Crystal record: Mg2Sn2As3 (R3m)

The starting structure is that of Sn4As3 (R-3m), with half of the Sn replaced by Mg in one ordered arrangement.

How was it computed?
The geometry is from PBE (420 eV cutoff) under symmetry constraints. Single-point runs followed with r2SCAN. Values from the machine-learned potential PET-OMAD-S follow a separate relaxation.

Computing times, on virtual CPUs of a shared Intel Xeon (Granite Rapids) server
Method | k-points | One run
PBE | 10×10×10 | 2.7 min on 2 CPUs
r2SCAN | 10×10×10 | 3.4 min on 1 CPU
PET-OMAD-S | n/a | under 1 s on 1 CPU
One run is the wall time to compute the 7-atom cell from scratch, at fixed geometry with those k-points, plus any analysis of its bands, orbitals and charges, which differs between methods.

The density of states is a broadened average over interpolated bands, and can be 20% or more from the value at the Fermi level itself.

Where are the atoms?
The crystal is trigonal (R3m). Its primitive cell in extended XYZ format, in Å:
7
Lattice="-4.0553 0 0 2.0277 -3.512 0 2.0277 1.1707 11.7913" pbc="T T T"
Mg 2.028 -1.171 10.483
Mg 0 -2.341 4.412
As 0 0 2.63
As -2.028 -1.171 5.861
As 0 -2.341 9.251
Sn -2.028 -1.171 1.13
Sn 0 0 7.502

What does the calculation predict?
Formation energy (eV/atom): PBE gives −0.212, PET-OMAD-S gives −0.229
Volume per atom (Å³): PBE gives 23.99, PET-OMAD-S gives 22.86
Bulk modulus (GPa): PET-OMAD-S gives 45
Density of states at E_F (states/eV per atom): PBE gives 0.32, r2SCAN gives 0.25
Highest phonon at Γ (cm⁻¹): PBE gives 217, PET-OMAD-S gives 207

It has no band gap in PBE.

What is known of its stability?
At 0 K, PBE finds no imaginary vibration at the zone centre.